K3NbSe2Te2 (Fmm2)

The starting structure is a calculated one from the Open Quantum Materials Database.

How was it computed?
The geometry is from HSE06 (our DFT code, 420 eV cutoff) under symmetry constraints. Values from r2SCAN (our DFT code), the machine-learned potential PET-OMat-S and r2SCAN+D3(BJ) (our DFT code) follow a separate relaxation.

Computing times, on virtual CPUs of a shared AMD EPYC server
Method | k-points | One run
HSE06 (our DFT code) | 5×5×5 | 70 s on 6 CPUs
HSE06 (VASP) | 3×3×3 | not given
r2SCAN (our DFT code) | 5×5×5 | 1.8 min on 1 CPU
r2SCAN+D3(BJ) (our DFT code) | 5×5×5 | 50 s on 1 CPU
HISS (our DFT code) | 3×3×3 | 83 s on 2 CPUs
PET-OMat-S | n/a | under 1 s on 1 CPU
One run is the wall time to compute the 8-atom cell from scratch, at fixed geometry with those k-points, plus any analysis of its bands, orbitals and charges, which differs between methods. Semilocal runs correct the energies, forces and stresses of HSE06 (VASP) and HISS (our DFT code) for a coarse k-mesh, and a single run's time leaves them out.

Spin-orbit coupling is left out of the properties listed below, though the crystal holds Te.

Where are the atoms?
data_K3NbSe2Te2
_symmetry_space_group_name_H-M 'Fmm2'
_symmetry_Int_Tables_number 42
_cell_length_a 10.885
_cell_length_b 12.674
_cell_length_c 8.612
_cell_angle_alpha 90
_cell_angle_beta 90
_cell_angle_gamma 90
loop_
_atom_site_label
_atom_site_fract_x
_atom_site_fract_y
_atom_site_fract_z
K1 0 0 0.9961
K2 0.25 0.25 0.0931
Se1 0.3236 0 0.1723
Nb1 0 0 0.5113
Te1 0 0.1747 0.3419

What is known of its stability?
At 0 K, PBEsol in our DFT code finds almost no stiffness against one strain.

What does the calculation predict?
Property | HSE06 | r2SCAN | PET-OMat-S | r2SCAN+D3(BJ)
Band gap (eV) | 2.00 | 1.54 | n/a | 1.50
Formation energy (eV/atom) | −1.073 | −1.152 | −0.960 | −1.137
Volume per atom (Å³) | 37.13 | 36.51 | 37.78 | 35.09
Bulk modulus (GPa) | n/a | n/a | 13 | n/a
Harmonic-mean electron mass (m_e) | n/a | 1.032 | n/a | 1.022
Harmonic-mean hole mass (m_e) | n/a | 0.80 | n/a | 0.76
Highest TO phonon at Γ (cm⁻¹) | n/a | n/a | 310 | n/a

In HSE06 the gap is direct.